Relaxed structures: CaMgAu2

Films of CaMgAu2 with (11-20) faces were cut to different thicknesses. Each has the bulk's composition, and bare surfaces. Indices refer to the conventional cell of the ordered crystal (R-3m). The in-plane lattice was held at the bulk's, and all atoms relaxed.

CaMgAu2 (R-3m), relaxed in r2SCAN:
{"group": "R-3m", "cell": {"a": 4.656, "c": 14.104}, "sites": [["Au", "6c", 0, 0, 0.2149], ["Ca", "3a", 0, 0, 0], ["Mg", "3b", 0, 0, 0.5]]}

CaMgAu2 (R-3m), relaxed in PBEsol:
{"group": "R-3m", "cell": {"a": 4.657, "c": 13.566}, "sites": [["Au", "6c", 0, 0, 0.2192], ["Ca", "3a", 0, 0, 0], ["Mg", "3b", 0, 0, 0.5]]}

The (11-20) surface of CaMgAu2 (R-3m), 4.7 Å film, relaxed in r2SCAN:
8
Lattice="7.1411 -0.1389 0 -0.9691 5.3291 0 0 0 15.3285" pbc="T T F"
Ca 3.086 2.595 6.183
Au 1.426 -0.004 6.636
Au 4.746 5.194 6.636
Mg -0.485 2.665 7.023
Mg 3.571 -0.069 8.306
Au 1.66 2.599 8.692
Au 4.512 2.591 8.692
Ca 0 0 9.145

The (11-20) surface of CaMgAu2 (R-3m), 4.7 Å film, relaxed in PBEsol:
8
Lattice="7.0259 0 0 -0.8525 5.1913 0 0 0 15.3285" pbc="T T F"
Ca 3.087 2.596 6.161
Au 1.413 0.054 6.671
Au 4.76 5.137 6.671
Mg -0.426 2.596 6.941
Mg 3.513 0 8.388
Au 1.674 2.542 8.658
Au 4.5 2.65 8.658
Ca 0 0 9.168

The (11-20) surface of CaMgAu2 (R-3m), 7.0 Å film, relaxed in r2SCAN:
12
Lattice="7.1411 -0.1389 0 -0.9691 5.3291 0 0 0 17.657" pbc="T T F"
Ca 3.086 2.595 6.234
Au 5.023 0.302 6.613
Au 1.149 4.888 6.613
Mg -0.485 2.665 6.956
Mg 3.571 -0.069 8.829
Ca 0 0 8.829
Au 1.621 2.485 8.829
Au 4.551 2.705 8.829
Mg -0.485 2.665 10.701
Au 5.023 0.302 11.044
Au 1.149 4.888 11.044
Ca 3.086 2.595 11.423

The (11-20) surface of CaMgAu2 (R-3m), 7.0 Å film, relaxed in PBEsol:
12
Lattice="7.0259 0 0 -0.8525 5.1913 0 0 0 17.657" pbc="T T F"
Ca 3.087 2.596 6.233
Au 4.995 0.315 6.624
Au 1.179 4.876 6.624
Mg -0.426 2.596 6.879
Ca 0 0 8.829
Mg 3.513 0 8.829
Au 1.625 2.496 8.829
Au 4.548 2.695 8.829
Mg -0.426 2.596 10.778
Au 4.995 0.315 11.033
Au 1.179 4.876 11.033
Ca 3.087 2.596 11.424

The (11-20) surface of CaMgAu2 (R-3m), 9.3 Å film, relaxed in r2SCAN:
16
Lattice="7.1411 -0.1389 0 -0.9691 5.3291 0 0 0 19.9855" pbc="T T F"
Mg -0.485 2.665 6.53
Au 5.03 0.274 6.581
Ca 3.086 2.595 6.614
Au 1.142 4.916 6.581
Ca 0 0 8.813
Au 5.156 2.238 8.848
Au 1.016 2.952 8.848
Mg 3.571 -0.069 8.855
Au 5.071 0.218 11.137
Mg -0.485 2.665 11.131
Au 1.101 4.972 11.137
Ca 3.086 2.595 11.173
Ca 0 0 13.372
Au 5.197 2.182 13.405
Au 0.975 3.008 13.405
Mg 3.571 -0.069 13.455

The (11-20) surface of CaMgAu2 (R-3m), 9.3 Å film, relaxed in PBEsol:
16
Lattice="7.0259 0 0 -0.8525 5.1913 0 0 0 19.9855" pbc="T T F"
Mg -0.426 2.596 6.518
Ca 3.087 2.596 6.541
Au 5.02 0.297 6.598
Au 1.153 4.894 6.598
Ca 0 0 8.83
Au 5.076 2.319 8.83
Au 1.097 2.873 8.83
Mg 3.513 0 8.854
Mg -0.426 2.596 11.132
Au 5.036 0.277 11.155
Ca 3.087 2.596 11.156
Au 1.137 4.914 11.155
Ca 0 0 13.445
Au 5.092 2.298 13.387
Au 1.081 2.893 13.387
Mg 3.513 0 13.467

The (11-20) surface of CaMgAu2 (R-3m), 11.6 Å film, relaxed in r2SCAN:
20
Lattice="7.1411 -0.1389 0 -0.9691 5.3291 0 0 0 22.314" pbc="T T F"
Mg -0.485 2.665 6.529
Au 5.026 0.274 6.609
Ca 3.086 2.595 6.609
Au 1.146 4.916 6.609
Ca 0 0 8.825
Au 5.152 2.255 8.842
Au 1.02 2.935 8.842
Mg 3.571 -0.069 8.884
Au 5.069 0.282 11.157
Ca 3.086 2.595 11.157
Mg -0.485 2.665 11.157
Au 1.104 4.908 11.157
Mg 3.571 -0.069 13.43
Ca 0 0 13.489
Au 5.152 2.255 13.472
Au 1.02 2.935 13.472
Au 5.026 0.274 15.705
Ca 3.086 2.595 15.705
Au 1.146 4.916 15.705
Mg -0.485 2.665 15.785

The (11-20) surface of CaMgAu2 (R-3m), 11.6 Å film, relaxed in PBEsol:
20
Lattice="7.0259 0 0 -0.8525 5.1913 0 0 0 22.314" pbc="T T F"
Mg -0.426 2.596 6.532
Ca 3.087 2.596 6.537
Au 5 0.303 6.622
Au 1.174 4.889 6.622
Ca 0 0 8.834
Au 5.072 2.34 8.831
Au 1.101 2.852 8.831
Mg 3.513 0 8.874
Au 5.023 0.328 11.157
Mg -0.426 2.596 11.157
Ca 3.087 2.596 11.157
Au 1.15 4.863 11.157
Mg 3.513 0 13.44
Ca 0 0 13.48
Au 5.072 2.34 13.483
Au 1.101 2.852 13.483
Au 5 0.303 15.692
Au 1.174 4.889 15.692
Mg -0.426 2.596 15.782
Ca 3.087 2.596 15.777
